Relaxed structures: Cu

Films of Cu with (0001) faces were cut to different thicknesses. Each has the bulk's composition, and bare surfaces. The in-plane lattice was held at the bulk's, and all atoms relaxed.

Cu (P63/mmc), relaxed in PBE+D3(BJ) (VASP):
{"group": "P6_3/mmc", "cell": {"a": 2.513, "c": 4.148}, "sites": [["Cu", "2c", "1/3", "2/3", 0.25]]}

The (0001) surface of Cu (P63/mmc), 6.4 Å film, relaxed in PBE (GPAW):
3
Lattice="2.5655 0 0 -1.2827 2.2218 0 0 0 17.2435" pbc="T T F"
Cu 1.283 0.741 6.535
Cu 0 1.481 8.622
Cu 1.283 0.741 10.709

The (0001) surface of Cu (P63/mmc), 6.4 Å film, relaxed in PBE+D3(BJ) (VASP):
3
Lattice="2.5126 0 0 -1.2563 2.176 0 0 0 17.2435" pbc="T T F"
Cu 1.256 0.725 6.548
Cu 0 1.451 8.622
Cu 1.256 0.725 10.696

The (0001) surface of Cu (P63/mmc), 10.6 Å film, relaxed in PBE (GPAW):
5
Lattice="2.5655 0 0 -1.2827 2.2218 0 0 0 21.4869" pbc="T T F"
Cu 1.283 0.741 6.538
Cu 0 1.481 8.629
Cu 1.283 0.741 10.743
Cu 0 1.481 12.858
Cu 1.283 0.741 14.949

The (0001) surface of Cu (P63/mmc), 10.6 Å film, relaxed in PBE+D3(BJ) (VASP):
5
Lattice="2.5126 0 0 -1.2563 2.176 0 0 0 21.4869" pbc="T T F"
Cu 1.256 0.725 6.591
Cu 0 1.451 8.667
Cu 1.256 0.725 10.743
Cu 0 1.451 12.82
Cu 1.256 0.725 14.896

The (0001) surface of Cu (P63/mmc), 14.9 Å film, relaxed in PBE (GPAW):
7
Lattice="2.5655 0 0 -1.2827 2.2218 0 0 0 25.7304" pbc="T T F"
Cu 1.283 0.741 6.53
Cu 0 1.481 8.626
Cu 1.283 0.741 10.742
Cu 0 1.481 12.865
Cu 1.283 0.741 14.988
Cu 0 1.481 17.104
Cu 1.283 0.741 19.2

The (0001) surface of Cu (P63/mmc), 14.9 Å film, relaxed in PBE+D3(BJ) (VASP):
7
Lattice="2.5126 0 0 -1.2563 2.176 0 0 0 25.7304" pbc="T T F"
Cu 1.256 0.725 6.628
Cu 0 1.451 8.709
Cu 1.256 0.725 10.786
Cu 0 1.451 12.865
Cu 1.256 0.725 14.945
Cu 0 1.451 17.021
Cu 1.256 0.725 19.103

The (0001) surface of Cu (P63/mmc), 19.1 Å film, relaxed in PBE (GPAW):
9
Lattice="2.5655 0 0 -1.2827 2.2218 0 0 0 29.9739" pbc="T T F"
Cu 1.283 0.741 6.532
Cu 0 1.481 8.626
Cu 1.283 0.741 10.744
Cu 0 1.481 12.864
Cu 1.283 0.741 14.987
Cu 0 1.481 17.11
Cu 1.283 0.741 19.23
Cu 0 1.481 21.347
Cu 1.283 0.741 23.442

The (0001) surface of Cu (P63/mmc), 19.1 Å film, relaxed in PBE+D3(BJ) (VASP):
9
Lattice="2.5126 0 0 -1.2563 2.176 0 0 0 29.9739" pbc="T T F"
Cu 1.256 0.725 6.675
Cu 0 1.451 8.755
Cu 1.256 0.725 10.832
Cu 0 1.451 12.909
Cu 1.256 0.725 14.987
Cu 0 1.451 17.065
Cu 1.256 0.725 19.141
Cu 0 1.451 21.219
Cu 1.256 0.725 23.299
